TaWAl (Fmm2)

TaWAl was derived from TiWAl (C2; itself made from WAl2 by substitution) by replacing Ti by Ta.

Method
r2SCAN: meta-GGA DFT, gave the structure
HSE06: hybrid DFT, relaxed for itself

Computing times, on virtual CPUs of a shared AMD EPYC server
Method | k-points | One run
r2SCAN | 8×8×8 | 2.5 min on 1 CPU
r2SCAN+SOC | 8×8×8 | 2.3 min on 2 CPUs
HISS | 8×8×8 | 74 s on 8 CPUs
HSE06 | 8×8×8 | 76 s on 8 CPUs
One run is the wall time to compute the 9-atom cell from scratch, at fixed geometry with those k-points, plus any analysis of its bands, orbitals and charges, which differs between methods.

The resistivity is only the part that phonons cause in a perfect, ordered crystal, by the Boltzmann equation with harmonic phonons and no thermal expansion. In tests, half of 74 compounds measured 1.1 to 2 times r2SCAN's value, or 1.2 to 2.1 times PBEsol's, in part from their defects. A quarter measured more, carbides often several times as much, and a few about a third less than was computed. Spin-orbit coupling is left out, and can matter with Ta or W: in tests with Ta, W, Re, Ir and Pt, leaving it out put the resistivity 4 to 36% low. The mean over directions is the inverse of the mean conductivity, and is near a polycrystal's value. HSE06 tends to make a metal's bands too wide and its moments too large, so a GGA is often nearer to measurement.

Properties
Formation energy (eV/atom): r2SCAN gives −0.110, HSE06 gives −0.129
Volume per atom (Å³): r2SCAN gives 16.42, HSE06 gives 16.39
Resistivity from phonons at 300 K (mean over directions), in μΩ cm: r2SCAN gives 27.8

It has no band gap in r2SCAN, and the states at the Fermi level are mainly Ta d and W d. It has none in HISS or HSE06 either. The force field EAM has no result, as it relaxes the crystal to another structure.

Stability
At 0 K, r2SCAN finds no imaginary vibration in a supercell of 243 atoms.

Structure
The crystal is orthorhombic (Fmm2). Its primitive cell in POSCAR format:
TaWAl
1.0
2.3478 -4.3477 -0.3915
2.3478 4.3477 -0.3915
-1.1736 0 7.4338
Al Ta W
3 3 3
Direct
0.7819 0.5523 0.8341
0.1075 0.8925 0.5
0.4477 0.2181 0.1659
0.7741 0.8898 0.1639
0.1102 0.2259 0.8361
0.7751 0.2249 0.5
0.1204 0.55 0.1705
0.4331 0.5669 0.5
0.45 0.8796 0.8295